Relaxed structures: SiSSe

Hydrostatic pressure was applied to SiSSe. The atoms and the lattice relaxed at each pressure.

SiSSe (C2/m), at 1 GPa, relaxed in HSE06+D3 (VASP):
{"group": "C2/m", "cell": {"a": 11.318, "b": 5.654, "c": 5.473, "beta": 118.68}, "sites": [["S", "4i", 0.1116, 0, 0.3259], ["Se", "4i", 0.126, 0.5, 0.9036], ["Si", "4g", 0, 0.2439, 0]]}

SiSSe (C2/m), at 1 GPa, relaxed in rVV10 (our DFT code):
{"group": "C2/m", "cell": {"a": 11.001, "b": 5.721, "c": 5.472, "beta": 119.77}, "sites": [["S", "4i", 0.1165, 0, 0.338], ["Se", "4i", 0.1314, 0.5, 0.9], ["Si", "4g", 0, 0.2439, 0]]}

SiSSe (C2/m), at 1 GPa, relaxed in r2SCAN+D3(BJ) (our DFT code):
{"group": "C2/m", "cell": {"a": 11.016, "b": 5.637, "c": 5.47, "beta": 119.71}, "sites": [["S", "4i", 0.1154, 0, 0.334], ["Se", "4i", 0.1293, 0.5, 0.9022], ["Si", "4g", 0, 0.244, 0]]}

SiSSe (C2/m), at 2 GPa, relaxed in HSE06+D3 (VASP):
{"group": "C2/m", "cell": {"a": 11.02, "b": 5.619, "c": 5.358, "beta": 118.93}, "sites": [["S", "4i", 0.1143, 0, 0.3348], ["Se", "4i", 0.1292, 0.5, 0.9008], ["Si", "4g", 0, 0.244, 0]]}

SiSSe (C2/m), at 2 GPa, relaxed in rVV10 (our DFT code):
{"group": "C2/m", "cell": {"a": 10.81, "b": 5.685, "c": 5.386, "beta": 119.8}, "sites": [["S", "4i", 0.1184, 0, 0.892], ["Se", "4i", 0.1331, 0.5, 0.3693], ["Si", "4g", 0, 0.2441, 0]]}

SiSSe (C2/m), at 2 GPa, relaxed in r2SCAN+D3(BJ) (our DFT code):
{"group": "C2/m", "cell": {"a": 10.807, "b": 5.602, "c": 5.372, "beta": 119.76}, "sites": [["S", "4i", 0.1173, 0, 0.8934], ["Se", "4i", 0.1312, 0.5, 0.3634], ["Si", "4g", 0, 0.2442, 0]]}

SiSSe (C2/m), at 2 GPa, relaxed in LDA (CP2K) (doubtful: it relaxed to a cell whose proportions differ from the given one's by over 8%):
{"group": "C2/m", "cell": {"a": 10.198, "b": 5.599, "c": 5.519, "beta": 121.93}, "sites": [["S", "4i", 0.1246, 0, 0.9015], ["Se", "4i", 0.1334, 0.5, 0.3689], ["Si", "4g", 0, 0.2439, 0]]}

SiSSe (C2/m), at 3 GPa, relaxed in HSE06+D3 (VASP):
{"group": "C2/m", "cell": {"a": 10.804, "b": 5.588, "c": 5.288, "beta": 119.19}, "sites": [["S", "4i", 0.1164, 0, 0.3413], ["Se", "4i", 0.1314, 0.5, 0.8986], ["Si", "4g", 0, 0.2441, 0]]}

SiSSe (C2/m), at 3 GPa, relaxed in rVV10 (our DFT code):
{"group": "C2/m", "cell": {"a": 10.66, "b": 5.651, "c": 5.317, "beta": 119.76}, "sites": [["S", "4i", 0.1198, 0, 0.8894], ["Se", "4i", 0.1345, 0.5, 0.3745], ["Si", "4g", 0, 0.2442, 0]]}

SiSSe (C2/m), at 3 GPa, relaxed in r2SCAN+D3(BJ) (our DFT code):
{"group": "C2/m", "cell": {"a": 10.636, "b": 5.571, "c": 5.304, "beta": 119.77}, "sites": [["S", "4i", 0.1189, 0, 0.8909], ["Se", "4i", 0.1327, 0.5, 0.3689], ["Si", "4g", 0, 0.2443, 0]]}

SiSSe (C2/m), at 3 GPa, relaxed in LDA (CP2K) (doubtful: it relaxed to a cell whose proportions differ from the given one's by over 8%):
{"group": "C2/m", "cell": {"a": 10.038, "b": 5.573, "c": 5.462, "beta": 122.06}, "sites": [["S", "4i", 0.1255, 0, 0.898], ["Se", "4i", 0.1348, 0.5, 0.3739], ["Si", "4g", 0, 0.2439, 0]]}

SiSSe (C2/m), at 4 GPa, relaxed in HSE06+D3 (VASP) (doubtful: two programs disagree under rVV10):
{"group": "C2/m", "cell": {"a": 10.592, "b": 5.561, "c": 5.265, "beta": 119.77}, "sites": [["S", "4i", 0.1185, 0, 0.8903], ["Se", "4i", 0.1332, 0.5, 0.3694], ["Si", "4g", 0, 0.2442, 0]]}

SiSSe (C2/m), at 4 GPa, relaxed in rVV10 (our DFT code) (doubtful: two programs disagree under rVV10):
{"group": "C2/m", "cell": {"a": 10.654, "b": 5.609, "c": 5.176, "beta": 119.07}, "sites": [["S", "4i", 0.1199, 0, 0.8848], ["Se", "4i", 0.1359, 0.5, 0.3802], ["Si", "4g", 0, 0.2445, 0]]}

SiSSe (C2/m), at 4 GPa, relaxed in r2SCAN+D3(BJ) (our DFT code) (doubtful: two programs disagree under rVV10):
{"group": "C2/m", "cell": {"a": 10.465, "b": 5.546, "c": 5.275, "beta": 119.99}, "sites": [["S", "4i", 0.1207, 0, 0.8899], ["Se", "4i", 0.1338, 0.5, 0.3731], ["Si", "4g", 0, 0.2444, 0]]}

SiSSe (C2/m), at 4 GPa, relaxed in LDA (CP2K) (doubtful: it relaxed to a cell whose proportions differ from the given one's by over 8%):
{"group": "C2/m", "cell": {"a": 9.905, "b": 5.55, "c": 5.418, "beta": 122.19}, "sites": [["S", "4i", 0.1265, 0, 0.8954], ["Se", "4i", 0.1358, 0.5, 0.378], ["Si", "4g", 0, 0.244, 0]]}
